Trigonal Li3AlGa2O6 from first principles

Li3AlGa2O6 was derived from AgAlO2 (R-3m) by replacing 66.7% of the Al by Ga in an ordered pattern, then replacing Ag by Li.

Structure relaxed by PBEsol in our DFT code. Also run on that structure: G0W0@r2SCAN (VASP). Relaxed separately: the machine-learned potential MACE-MPA-0.

Computing times, on virtual CPUs of a shared AMD EPYC server
Method | k-points | One run
PBEsol (our DFT code) | 6×6×4 | 22 s on 1 CPU
r2SCAN (VASP) | 6×6×4 | not given
MS-PBEl (VASP) | 6×6×4 | not given
HISS (our DFT code) | 4×4×3 | 65 s on 1 CPU
HSE06 (our DFT code) | 4×4×3 | 55 s on 1 CPU
G0W0@r2SCAN (VASP) | 4×4×4 | not given
evGW0@PBEsol (VASP) | 3×3×3 | not given
MACE-MPA-0 | n/a | under 1 s on 1 CPU
One run is the wall time to compute the 12-atom cell from scratch, at fixed geometry with those k-points, plus any analysis of its bands, orbitals and charges, which differs between methods. Semilocal runs correct the energies, forces and stresses of HISS (our DFT code) and HSE06 (our DFT code) for a coarse k-mesh, and a single run's time leaves them out.

The cell's proportions changed by 86% as it relaxed. The G0W0@r2SCAN k-mesh misses a band edge, which was reached by a step of 0.10 eV along the PBEsol bands.

data_Li3AlGa2O6
_symmetry_space_group_name_H-M 'P-31m'
_symmetry_Int_Tables_number 162
_cell_length_a 4.938
_cell_length_b 4.938
_cell_length_c 4.995
_cell_angle_alpha 90
_cell_angle_beta 90
_cell_angle_gamma 120
loop_
_atom_site_label
_atom_site_fract_x
_atom_site_fract_y
_atom_site_fract_z
O1 0 0.323 0.2822
Ga1 0.3333 0.6667 0.5
Al1 0 0 0.5
Li1 0.3333 0.6667 0
Li2 0 0 0

Property | Method and value
Band gap (eV) | PBEsol gives 4.49, G0W0@r2SCAN gives 7.11
Formation energy (eV/atom) | PBEsol gives −2.218, MACE-MPA-0 gives −2.273
Volume per atom (Å³) | PBEsol gives 8.79, MACE-MPA-0 gives 9.07
Bulk modulus (GPa) | PBEsol gives 131, MACE-MPA-0 gives 125
Harmonic-mean electron mass (m_e) | PBEsol gives 0.454

In PBEsol the gap is indirect; the valence edge is mainly O p. The self-consistent evGW0@PBEsol in the program VASP gives a band gap of 7.09 eV.

At 0 K, PBEsol finds a vibration that is very soft or unstable.